Computed properties of MgSnZn2Te4 (I-4)

MgSnZn2Te4 was built from CdSnZn2Te4 (I-4; itself made from CdZnTe2 by substitution) by replacing Cd by Mg.

How was it computed?
Structure relaxed by r2SCAN in our DFT code. Relaxed separately: the hybrid HSE06 (VASP), PBEsol (our DFT code) and r2SCAN+rVV10+SOC (our DFT code).

Computing times, on virtual CPUs of a shared AMD EPYC server
Method | k-points | One run
r2SCAN (our DFT code) | 5×5×5 | 72 s on 1 CPU
PBEsol (our DFT code) | 5×5×5 | 46 s on 1 CPU
r2SCAN+rVV10+SOC (our DFT code) | 5×5×5 | 73 s on 2 CPUs
HSE12+SOC (our DFT code) | 3×3×3 | 2.6 min on 6 CPUs
HSE06 (VASP) | 3×3×3 | not given
One run is the wall time to compute the 8-atom cell from scratch, at fixed geometry with those k-points, plus any analysis of its bands, orbitals and charges, which differs between methods. Semilocal runs correct the energies, forces and stresses of HSE12+SOC (our DFT code) and HSE06 (VASP) for a coarse k-mesh, and a single run's time leaves them out.

The HSE06 k-mesh is coarse, which can put its gap about 0.1 eV off.

Where are the atoms?
The crystal is tetragonal (I-4). Its primitive cell in POSCAR format:
MgSnZn2Te4
1.0
6.2508 -3.2845 3.2845
6.2508 3.2845 -3.2845
-6.2508 3.2845 3.2845
Zn Mg Sn Te
2 1 1 4
Direct
0.75 0.25 0.5
0 0 0
0.25 0.75 0.5
0.5 0.5 0
0.6543 0.6353 0.5571
0.0782 0.0972 0.4429
0.9028 0.3457 0.9809
0.3647 0.9218 0.0191

Mg has 4 Te at 2.83 Å; Zn has 4 Te at 2.65 to 2.68 Å; Sn has 4 Te at 3.08 Å.

What does the calculation predict?
Property | r2SCAN | HSE06 | PBEsol | r2SCAN+rVV10+SOC
Band gap (eV) | 0.91 | 1.24 | 0.64 | 0.74
Formation energy (eV/atom) | −0.486 | −0.508 | −0.345 | −0.439
Volume per atom (Å³) | 33.72 | 33.97 | 32.93 | 33.17
Mean static permittivity | n/a | n/a | 14.1 | n/a
Harmonic-mean electron mass (m_e) | n/a | 0.436 | 0.424 | n/a
Harmonic-mean hole mass (m_e) | 0.61 | 0.61 | 0.58 | 0.56
Long-wavelength refractive index | n/a | n/a | 3.13 | n/a
Highest TO phonon at Γ (cm⁻¹) | 230 | n/a | 230 | n/a

In r2SCAN the gap is indirect; the valence edge is mainly Te p and Sn s.

What is known of its stability?
At 0 K, r2SCAN finds no imaginary vibration at the zone centre, though PBEsol finds almost no stiffness against one strain.